Ba2ZnNSb (P21/m)

This crystal was built from Sr2ZnNSb (P21/m) by replacing Sr by Ca, then replacing Ca by Ba.

Method
The geometry is from HSE06 (VASP, 520 eV cutoff) under symmetry constraints. Single-point runs followed with SCAN (VASP). Values from r2SCAN (VASP) and the machine-learned potential MACE-MPA-0 follow a separate relaxation.

Computing times, on virtual CPUs of a shared Intel Xeon server
Method | k-points | One run
HSE06 (VASP) | 3×4×2 | 9.2 min on 16 CPUs
r2SCAN (VASP) | 4×6×3 | 4 min on 8 CPUs
SCAN (VASP) | 4×6×3 | 17 min on 2 CPUs
mTASK (VASP) | 4×6×3 | 12 min on 2 CPUs
r2SCANh (VASP) | 2×4×2 | 3.4 min on 16 CPUs
MACE-MPA-0 | n/a | under 1 s on 1 CPU
One run is the wall time to compute the 10-atom cell from scratch, at fixed geometry with those k-points, plus any analysis of its bands, orbitals and charges, which differs between methods. Semilocal runs correct the energies, forces and stresses of HSE06 (VASP) for a coarse k-mesh, and a single run's time leaves them out.

Spin-orbit coupling is left out of the properties listed below, though the crystal holds Sb. The HSE06 k-mesh is coarse, which can put its gap about 0.05 eV off.

Structure
Monoclinic, P21/m (No. 11), with a = 7.391 Å, b = 4.370 Å, c = 9.415 Å, β = 108.9°
N 2e (0.170, 1/4, 0.169)
Zn 2e (0.444, 1/4, 0.241)
Ba 2e (0.189, 3/4, 0.369), 2e (0.802, 1/4, 0.035)
Sb 2e (0.337, 1/4, 0.700)

Zn has 1 N at 1.92 and 2 Sb at 2.67 Å.

Stability
At 0 K, MACE-MPA-0 finds no imaginary vibration in a supercell of 80 atoms.

Properties
Property | Method and value
Band gap (eV) | HSE06 gives 1.03, r2SCAN gives 0.66, SCAN gives 0.56
Formation energy (eV/atom) | HSE06 gives −0.807, r2SCAN gives −0.917, MACE-MPA-0 gives −0.727
Volume per atom (Å³) | HSE06 gives 28.78, r2SCAN gives 28.82, MACE-MPA-0 gives 28.88
Bulk modulus (GPa) | MACE-MPA-0 gives 36
Harmonic-mean hole mass (m_e) | r2SCAN gives 0.25

In HSE06 the gap is indirect. mTASK in the program VASP disagrees on the band gap, giving 1.39 eV.